Relaxed structures: Pb3HfTi2O9

In Pb3HfTi2O9, every O atom was replaced by S or Se. Each began in the structure of Pb3HfTi2O9, and the atoms and the lattice relaxed within its symmetry.

Pb3HfTi2O9 (Cmmm), unstable to distortion according to a learned potential, relaxed in r2SCAN (VASP):
{"group": "Cmmm", "cell": {"a": 5.657, "b": 16.96, "c": 4.02}, "sites": [["Hf", "2c", 0, 0.5, 0.5], ["O", "2b", 0, 0.5, 0], ["O", "4f", 0.25, 0.25, 0.5], ["O", "4i", 0, 0.1721, 0], ["O", "8q", 0.2386, 0.0857, 0.5], ["Pb", "2a", 0, 0, 0], ["Pb", "4i", 0, 0.3226, 0], ["Ti", "4j", 0, 0.1657, 0.5]]}

Pb3HfTi2S9 (Cmmm), unstable to distortion according to a learned potential, relaxed in PBEsol (VASP):
{"group": "Cmmm", "cell": {"a": 6.745, "b": 20.767, "c": 4.782}, "sites": [["Hf", "2c", 0, 0.5, 0.5], ["Pb", "2a", 0, 0, 0], ["Pb", "4i", 0, 0.3035, 0], ["S", "2b", 0, 0.5, 0], ["S", "4f", 0.25, 0.25, 0.5], ["S", "4i", 0, 0.1736, 0], ["S", "8q", 0.2384, 0.0835, 0.5], ["Ti", "4j", 0, 0.1614, 0.5]]}

Pb3HfTi2Se9 (Cmmm), unstable to distortion according to a learned potential, relaxed in PBEsol (VASP):
{"group": "Cmmm", "cell": {"a": 7.05, "b": 21.986, "c": 5.004}, "sites": [["Hf", "2c", 0, 0.5, 0.5], ["Pb", "2a", 0, 0, 0], ["Pb", "4i", 0, 0.2981, 0], ["Se", "2b", 0, 0.5, 0], ["Se", "4f", 0.25, 0.25, 0.5], ["Se", "4i", 0, 0.1719, 0], ["Se", "8q", 0.2394, 0.0828, 0.5], ["Ti", "4j", 0, 0.1602, 0.5]]}
